Relaxed structures: AlN

In AlN, one Al atom in 36 was replaced by Mn or Ni. All runs used one cell of 72 atoms, in which the atoms and the lattice relaxed.

AlN (P63mc), relaxed in HSE12s:
{"group": "P6_3mc", "cell": {"a": 3.094, "c": 4.947}, "sites": [["Al", "2b", "1/3", "2/3", 0.4986], ["N", "2b", "1/3", "2/3", 0.1164]]}

Mn substituting for Al in AlN (P63mc), 1 in 36, spin-polarized, relaxed in HSE06:
{"group": "P3m1", "cell": {"a": 9.341, "c": 9.919}, "sites": [["Al", "1a", 0, 0, 0.5024], ["Al", "1b", "1/3", "2/3", 0.501], ["Al", "1b", "1/3", "2/3", 0.9999], ["Al", "1c", "2/3", "1/3", 0.0002], ["Al", "1c", "2/3", "1/3", 0.5008], ["Al", "3d", 0.111, 0.5555, 0.7509], ["Al", "3d", 0.1114, 0.5557, 0.2507], ["Al", "3d", 0.1123, 0.2246, 0.7511], ["Al", "3d", 0.1124, 0.2247, 0.25], ["Al", "3d", 0.4444, 0.2222, 0.7505], ["Al", "3d", 0.4448, 0.2224, 0.2507], ["Al", "6e", 0.3336, 0.0002, 0.5003], ["Al", "6e", 0.3349, 0.0001, 0.0008], ["Mn", "1a", 0, 0, 0.999], ["N", "1a", 0, 0, 0.1914], ["N", "1a", 0, 0, 0.6955], ["N", "1b", "1/3", "2/3", 0.1917], ["N", "1b", "1/3", "2/3", 0.6923], ["N", "1c", "2/3", "1/3", 0.1918], ["N", "1c", "2/3", "1/3", 0.692], ["N", "3d", 0.1107, 0.2214, 0.4416], ["N", "3d", 0.1108, 0.5554, 0.942], ["N", "3d", 0.1114, 0.5557, 0.4419], ["N", "3d", 0.1172, 0.2343, 0.9414], ["N", "3d", 0.4446, 0.2223, 0.942], ["N", "3d", 0.4447, 0.2223, 0.4419], ["N", "6e", 0.3337, 0.0002, 0.6913], ["N", "6e", 0.3339, 0.0003, 0.1924]]}

Mn substituting for Al in AlN (P63mc), 1 in 36, spin-polarized, relaxed in PBEsol:
{"group": "P3m1", "cell": {"a": 9.363, "c": 9.946}, "sites": [["Al", "1a", 0, 0, 0.5019], ["Al", "1b", "1/3", "2/3", 0.5011], ["Al", "1b", "1/3", "2/3", 0], ["Al", "1c", "2/3", "1/3", 0.0003], ["Al", "1c", "2/3", "1/3", 0.5008], ["Al", "3d", 0.111, 0.5555, 0.7511], ["Al", "3d", 0.1114, 0.5557, 0.2507], ["Al", "3d", 0.112, 0.224, 0.7512], ["Al", "3d", 0.1122, 0.2243, 0.2494], ["Al", "3d", 0.4444, 0.2222, 0.7505], ["Al", "3d", 0.4448, 0.2224, 0.2508], ["Al", "6e", 0.3335, 0.0001, 0.5002], ["Al", "6e", 0.3347, 0.0005, 0.001], ["Mn", "1a", 0, 0, 0.9989], ["N", "1a", 0, 0, 0.1903], ["N", "1a", 0, 0, 0.6948], ["N", "1b", "1/3", "2/3", 0.1918], ["N", "1b", "1/3", "2/3", 0.6924], ["N", "1c", "2/3", "1/3", 0.1918], ["N", "1c", "2/3", "1/3", 0.6919], ["N", "3d", 0.1107, 0.2213, 0.4413], ["N", "3d", 0.1107, 0.5553, 0.9421], ["N", "3d", 0.1113, 0.5557, 0.442], ["N", "3d", 0.1161, 0.2322, 0.9418], ["N", "3d", 0.4446, 0.2223, 0.4419], ["N", "3d", 0.4448, 0.2224, 0.9418], ["N", "6e", 0.3335, 0.0001, 0.6914], ["N", "6e", 0.334, 0.0003, 0.1924]]}

Mn substituting for Al in AlN (P63mc), 1 in 36, spin-polarized, relaxed in r2SCAN:
{"group": "P3m1", "cell": {"a": 9.345, "c": 9.941}, "sites": [["Al", "1a", 0, 0, 0.5022], ["Al", "1b", "1/3", "2/3", 0], ["Al", "1b", "1/3", "2/3", 0.5011], ["Al", "1c", "2/3", "1/3", 0.0004], ["Al", "1c", "2/3", "1/3", 0.5009], ["Al", "3d", 0.111, 0.5555, 0.7511], ["Al", "3d", 0.1114, 0.5557, 0.2508], ["Al", "3d", 0.1122, 0.2244, 0.7511], ["Al", "3d", 0.1124, 0.2247, 0.2501], ["Al", "3d", 0.4444, 0.2222, 0.7507], ["Al", "3d", 0.4448, 0.2224, 0.2508], ["Al", "6e", 0.3336, 0.0002, 0.5004], ["Al", "6e", 0.3348, 0.0002, 0.001], ["Mn", "1a", 0, 0, 0.9992], ["N", "1a", 0, 0, 0.192], ["N", "1a", 0, 0, 0.6951], ["N", "1b", "1/3", "2/3", 0.1916], ["N", "1b", "1/3", "2/3", 0.6922], ["N", "1c", "2/3", "1/3", 0.1917], ["N", "1c", "2/3", "1/3", 0.6918], ["N", "3d", 0.1107, 0.2215, 0.4415], ["N", "3d", 0.1108, 0.5554, 0.9419], ["N", "3d", 0.1113, 0.5557, 0.4418], ["N", "3d", 0.1171, 0.2342, 0.9411], ["N", "3d", 0.4446, 0.2223, 0.4417], ["N", "3d", 0.4447, 0.2223, 0.9418], ["N", "6e", 0.3337, 0.0002, 0.6912], ["N", "6e", 0.3339, 0.0003, 0.1923]]}

Mn substituting for Al in AlN (P63mc), 1 in 36, spin-polarized, relaxed in HSE12s:
{"group": "P3m1", "cell": {"a": 9.308, "c": 9.878}, "sites": [["Al", "1a", 0, 0, 0.5025], ["Al", "1b", "1/3", "2/3", 0.5009], ["Al", "1b", "1/3", "2/3", 0.9998], ["Al", "1c", "2/3", "1/3", 0.0002], ["Al", "1c", "2/3", "1/3", 0.5008], ["Al", "3d", 0.111, 0.5555, 0.7508], ["Al", "3d", 0.1114, 0.5557, 0.2506], ["Al", "3d", 0.1124, 0.2248, 0.2502], ["Al", "3d", 0.1124, 0.2249, 0.751], ["Al", "3d", 0.4444, 0.2222, 0.7505], ["Al", "3d", 0.4448, 0.2224, 0.2506], ["Al", "6e", 0.0001, 0.3351, 0.0007], ["Al", "6e", 0.3336, 0.0002, 0.5002], ["Mn", "1a", 0, 0, 0.9986], ["N", "1a", 0, 0, 0.1917], ["N", "1a", 0, 0, 0.6958], ["N", "1b", "1/3", "2/3", 0.1918], ["N", "1b", "1/3", "2/3", 0.6923], ["N", "1c", "2/3", "1/3", 0.1918], ["N", "1c", "2/3", "1/3", 0.6921], ["N", "3d", 0.1107, 0.2214, 0.4418], ["N", "3d", 0.1109, 0.5554, 0.9419], ["N", "3d", 0.1114, 0.5557, 0.4419], ["N", "3d", 0.1176, 0.2351, 0.9413], ["N", "3d", 0.4445, 0.2223, 0.9421], ["N", "3d", 0.4447, 0.2223, 0.4419], ["N", "6e", 0.3338, 0.0003, 0.6912], ["N", "6e", 0.3339, 0.0003, 0.1925]]}

Ni substituting for Al in AlN (P63mc), 1 in 36, spin-polarized, relaxed in HSE06:
{"group": "P3m1", "cell": {"a": 9.319, "c": 9.945}, "sites": [["Al", "1a", 0, 0, 0.4999], ["Al", "1b", "1/3", "2/3", 0.0007], ["Al", "1b", "1/3", "2/3", 0.5009], ["Al", "1c", "2/3", "1/3", 0.0008], ["Al", "1c", "2/3", "1/3", 0.5009], ["Al", "3d", 0.111, 0.5555, 0.7509], ["Al", "3d", 0.111, 0.2221, 0.7498], ["Al", "3d", 0.1112, 0.5556, 0.2509], ["Al", "3d", 0.1116, 0.2232, 0.2509], ["Al", "3d", 0.4444, 0.2222, 0.7507], ["Al", "3d", 0.4445, 0.2223, 0.251], ["Al", "6e", 0.3335, 0.0001, 0.5007], ["Al", "6e", 0.3341, 0.0006, 0.0012], ["N", "1a", 0, 0, 0.1962], ["N", "1a", 0, 0, 0.691], ["N", "1b", "1/3", "2/3", 0.1917], ["N", "1b", "1/3", "2/3", 0.6919], ["N", "1c", "2/3", "1/3", 0.1918], ["N", "1c", "2/3", "1/3", 0.6918], ["N", "3d", 0.111, 0.5555, 0.9418], ["N", "3d", 0.1112, 0.5556, 0.4417], ["N", "3d", 0.1113, 0.2226, 0.4419], ["N", "3d", 0.1135, 0.2269, 0.9403], ["N", "3d", 0.4445, 0.2223, 0.4418], ["N", "3d", 0.4447, 0.2224, 0.9418], ["N", "6e", 0.3336, 0.0002, 0.6915], ["N", "6e", 0.3336, 0.0001, 0.1919], ["Ni", "1a", 0, 0, 0.0008]]}

Ni substituting for Al in AlN (P63mc), 1 in 36, spin-polarized, relaxed in PBEsol:
{"group": "P3m1", "cell": {"a": 9.343, "c": 9.975}, "sites": [["Al", "1a", 0, 0, 0.4993], ["Al", "1b", "1/3", "2/3", 0.0008], ["Al", "1b", "1/3", "2/3", 0.501], ["Al", "1c", "2/3", "1/3", 0.0009], ["Al", "1c", "2/3", "1/3", 0.501], ["Al", "3d", 0.1107, 0.2215, 0.7498], ["Al", "3d", 0.111, 0.5555, 0.751], ["Al", "3d", 0.1112, 0.5556, 0.2509], ["Al", "3d", 0.1117, 0.2234, 0.2504], ["Al", "3d", 0.4444, 0.2222, 0.7507], ["Al", "3d", 0.4445, 0.2223, 0.2511], ["Al", "6e", 0.3335, 0, 0.5007], ["Al", "6e", 0.334, 0.001, 0.0014], ["N", "1a", 0, 0, 0.1964], ["N", "1a", 0, 0, 0.6901], ["N", "1b", "1/3", "2/3", 0.1917], ["N", "1b", "1/3", "2/3", 0.692], ["N", "1c", "2/3", "1/3", 0.1918], ["N", "1c", "2/3", "1/3", 0.6918], ["N", "3d", 0.1109, 0.5554, 0.9419], ["N", "3d", 0.1112, 0.5556, 0.4417], ["N", "3d", 0.1114, 0.2227, 0.4415], ["N", "3d", 0.1133, 0.2266, 0.9403], ["N", "3d", 0.4445, 0.2223, 0.4418], ["N", "3d", 0.4448, 0.2224, 0.9417], ["N", "6e", 0.3335, 0.0001, 0.6915], ["N", "6e", 0.3337, 0.0002, 0.1919], ["Ni", "1a", 0, 0, 0.0014]]}

Ni substituting for Al in AlN (P63mc), 1 in 36, spin-polarized, relaxed in r2SCAN:
{"group": "P3m1", "cell": {"a": 9.325, "c": 9.967}, "sites": [["Al", "1a", 0, 0, 0.4998], ["Al", "1b", "1/3", "2/3", 0.0008], ["Al", "1b", "1/3", "2/3", 0.5011], ["Al", "1c", "2/3", "1/3", 0.0009], ["Al", "1c", "2/3", "1/3", 0.501], ["Al", "3d", 0.111, 0.2219, 0.7498], ["Al", "3d", 0.111, 0.5555, 0.751], ["Al", "3d", 0.1112, 0.5556, 0.251], ["Al", "3d", 0.1117, 0.2233, 0.2509], ["Al", "3d", 0.4444, 0.2222, 0.7508], ["Al", "3d", 0.4445, 0.2223, 0.2511], ["Al", "6e", 0.3335, 0.0001, 0.5008], ["Al", "6e", 0.3342, 0.0008, 0.0014], ["N", "1a", 0, 0, 0.1969], ["N", "1a", 0, 0, 0.6907], ["N", "1b", "1/3", "2/3", 0.1916], ["N", "1b", "1/3", "2/3", 0.6918], ["N", "1c", "2/3", "1/3", 0.1917], ["N", "1c", "2/3", "1/3", 0.6917], ["N", "3d", 0.1109, 0.5555, 0.9417], ["N", "3d", 0.1112, 0.5556, 0.4416], ["N", "3d", 0.1114, 0.2227, 0.4417], ["N", "3d", 0.1139, 0.2277, 0.9399], ["N", "3d", 0.4446, 0.2223, 0.4417], ["N", "3d", 0.4447, 0.2224, 0.9416], ["N", "6e", 0.3336, 0.0002, 0.6913], ["N", "6e", 0.3336, 0.0001, 0.1918], ["Ni", "1a", 0, 0, 0.001]]}

Ni substituting for Al in AlN (P63mc), 1 in 36, spin-polarized, relaxed in HSE12s:
{"group": "P3m1", "cell": {"a": 9.286, "c": 9.903}, "sites": [["Al", "1a", 0, 0, 0.5001], ["Al", "1b", "1/3", "2/3", 0.0006], ["Al", "1b", "1/3", "2/3", 0.5009], ["Al", "1c", "2/3", "1/3", 0.0007], ["Al", "1c", "2/3", "1/3", 0.5009], ["Al", "3d", 0.111, 0.5555, 0.7508], ["Al", "3d", 0.1111, 0.2223, 0.7498], ["Al", "3d", 0.1112, 0.5556, 0.2508], ["Al", "3d", 0.1116, 0.2231, 0.251], ["Al", "3d", 0.4444, 0.2222, 0.7507], ["Al", "3d", 0.4445, 0.2223, 0.2509], ["Al", "6e", 0.3335, 0.0001, 0.5007], ["Al", "6e", 0.3341, 0.0005, 0.0011], ["N", "1a", 0, 0, 0.1958], ["N", "1a", 0, 0, 0.6913], ["N", "1b", "1/3", "2/3", 0.1917], ["N", "1b", "1/3", "2/3", 0.6919], ["N", "1c", "2/3", "1/3", 0.1918], ["N", "1c", "2/3", "1/3", 0.6918], ["N", "3d", 0.111, 0.5555, 0.9418], ["N", "3d", 0.1112, 0.5556, 0.4417], ["N", "3d", 0.1113, 0.2226, 0.442], ["N", "3d", 0.1134, 0.2267, 0.9404], ["N", "3d", 0.4445, 0.2223, 0.4418], ["N", "3d", 0.4446, 0.2223, 0.9418], ["N", "6e", 0.3335, 0.0001, 0.1919], ["N", "6e", 0.3336, 0.0002, 0.6915], ["Ni", "1a", 0, 0, 0.0003]]}
